Computed properties of C4H5AsO4S (P-1)

This crystal was derived from C4H5NO4S (P-1) by replacing N by As.

Method
rVV10: plane-wave DFT (our DFT code), gave the structure
G0W0@r2SCAN: many-body GW (VASP), at the rVV10 geometry

Computing times, on virtual CPUs of a shared Intel Xeon server
Method | k-points | One run
rVV10 (our DFT code) | 3×3×3 | 2 min on 2 CPUs
r2SCAN+rVV10 (our DFT code) | 3×3×3 | 67 s on 4 CPUs
HSE06+D3(BJ) (VASP) | 2×2×2 | not given
DD-RSH-CAM (VASP) | 2×2×2 | not given
G0W0@r2SCAN (VASP) | 2×2×2 | not given
One run is the wall time to compute the 30-atom cell from scratch, at fixed geometry with those k-points, plus any analysis of its bands, orbitals and charges, which differs between methods. One run of DD-RSH-CAM (VASP) leaves out the run for its permittivity.

An atom moved by 1.5 Å as the cell relaxed, so its bonds may not be those that it was built with. The cell's proportions changed by 68% as it relaxed. The G0W0@r2SCAN gap is rough, as its basis and k-mesh aren't fully converged. The formation energy's elemental references include diamond-cubic C and the S8 molecule.

Structure
Triclinic, P-1 (No. 2), with a = 6.386 Å, b = 7.424 Å, c = 8.802 Å, α = 90.4°, β = 110.4°, γ = 112.2°
H 2i (0.461, 0.332, 0.232), 2i (0.479, 0.053, 0.755), 2i (0.330, 0.073, 0.373), 2i (0.834, 0.096, 0.521), 2i (0.004, 0.937, 0.280)
C 2i (0.392, 0.795, 0.230), 2i (0.207, 0.766, 0.285), 2i (0.436, 0.655, 0.146), 2i (0.178, 0.932, 0.359)
As 2i (0.237, 0.354, 0.107)
O 2i (0.023, 0.589, 0.271), 2i (0.597, 0.712, 0.088), 2i (0.246, 0.429, 0.494), 2i (0.837, 0.230, 0.272)
S 2i (0.086, 0.380, 0.321)

Properties
Property | rVV10 | G0W0@r2SCAN
Band gap (eV) | 2.58 | 4.87
Formation energy (eV/atom) | −0.430 | n/a
Volume per atom (Å³) | 11.91 | n/a
Bulk modulus (GPa) | 13 | n/a

In rVV10 the gap is direct; the valence edge is mainly O p and As p; the conduction edge is mainly C p and O p. Local-orbital LDA in the program CP2K has no result, as its relaxation didn't settle in 14 steps. The machine-learned potential MACE-MPA-0+D3(BJ) has no result, as it relaxes the crystal to another structure.

Stability
At 0 K, rVV10 finds no imaginary vibration at the zone centre.